Relaxed structures: AgInNI

In AgInNI, a fraction x of the Ag atoms was replaced by Au. Every composition used one cell of 16 atoms with 4 of these sites, and the atoms and the lattice relaxed.

AgInNI (C2), relaxed in PBE (VASP):
{"group": "C2", "cell": {"a": 7.904, "b": 12.856, "c": 5.534, "beta": 134.39}, "sites": [["Ag", "2a", 0, 0.2102, 0], ["Ag", "2b", 0, 0.2899, 0.5], ["I", "4c", 0.25, 0.5, 0.5121], ["In", "2a", 0, 0.6681, 0], ["In", "2b", 0, 0.8317, 0.5], ["N", "4c", 0.2156, 0.7501, 0.9657]]}

AgAuIn2N2I2 (C2), relaxed in PBE (VASP):
{"group": "C2", "cell": {"a": 7.668, "b": 13.101, "c": 5.513, "beta": 133.36}, "sites": [["Ag", "2a", 0, 0.4554, 0], ["Au", "2b", 0, 0.0264, 0.5], ["I", "4c", 0.238, 0.2522, 0.9846], ["In", "2a", 0, 0.922, 0], ["In", "2b", 0, 0.5911, 0.5], ["N", "4c", 0.2474, 0.5003, 0.5323]]}

AuInNI (C2), relaxed in PBE (VASP):
{"group": "C2", "cell": {"a": 7.777, "b": 13.37, "c": 5.204, "beta": 131.96}, "sites": [["Au", "2a", 0, 0.0261, 0], ["Au", "2b", 0, 0.4739, 0.5], ["I", "4c", 0.2399, 0.25, 0.4902], ["In", "2a", 0, 0.5877, 0], ["In", "2b", 0, 0.9123, 0.5], ["N", "4c", 0.2499, 0.5, 0.0342]]}
